Trigonal Cd3Zn2SeTe4 from first principles

The starting structure is that of CdTe (F-43m), with 1/5 of the Te replaced by Se and 2/5 of the Cd replaced by Zn in one ordered arrangement.

r2SCAN: meta-GGA DFT (our DFT code), gave the structure
HSE06: hybrid DFT (VASP), at the r2SCAN geometry

Computing times, on virtual CPUs of a shared AMD EPYC server
Method | k-points | One run
r2SCAN (our DFT code) | 6×6×6 | 3 min on 1 CPU
TASK (VASP) | 6×6×6 | not given
HISS (our DFT code) | 4×4×4 | 91 s on 4 CPUs
HSE06 (VASP) | 4×4×4 | not given
One run is the wall time to compute the 10-atom cell from scratch, at fixed geometry with those k-points, plus any analysis of its bands, orbitals and charges, which differs between methods.

Spin-orbit coupling is left out of the properties listed below, though the crystal holds Te. For the thermal conductivity, force constants were fitted to randomly displaced supercells, with k-meshes of their own, for the phonons' Boltzmann equation with three-phonon, four-phonon and isotope scattering. The crystal is perfect, ordered and at its 0 K volume, and conduction and scattering by electrons are left out. With r2SCAN or PBEsol, half of about 90 measured crystals came within a fifth and nine in ten within a factor of 2, not counting the softest and most anharmonic, for which no value is given. A random alloy can conduct several times less than an ordered one, and tens of times less if its masses differ widely. A learned potential lacks long-range dipole forces, and is typically 10 to 25% from DFT.

The crystal is trigonal (R3m). Its primitive cell in POSCAR format:
Cd3Zn2SeTe4
1.0
4.4462 0 0
-2.2231 -3.8505 0
0 2.567 -18.2418
Zn Se Cd Te
2 1 3 4
Direct
0.4005 0.801 0.2015
0.5989 0.1978 0.7967
0.8504 0.7008 0.5512
0.0006 0.0012 0.0018
0.802 0.6041 0.4061
0.1988 0.3975 0.5963
0.0522 0.1044 0.1566
0.4488 0.8976 0.3464
0.2506 0.5013 0.7519
0.6472 0.2944 0.9417

At 0 K, r2SCAN finds no imaginary vibration at the zone centre.

Method | Band gap (eV) | Formation energy (eV/atom) | Volume per atom (Å³) | Mean lattice thermal conductivity at 300 K (W/(m K))
r2SCAN | 0.95 | −0.584 | 31.23 | 4.93
HSE06 | 1.36 | n/a | n/a | n/a

In r2SCAN the gap is direct; the valence edge is mainly Te p. Local-orbital LDA in the program SIESTA disagrees on the formation energy, giving −0.264 eV/atom. LDA in the program VASP disagrees on the band gap, giving 0.29 eV. mBJ in the program VASP has no result, as it failed a test of convergence.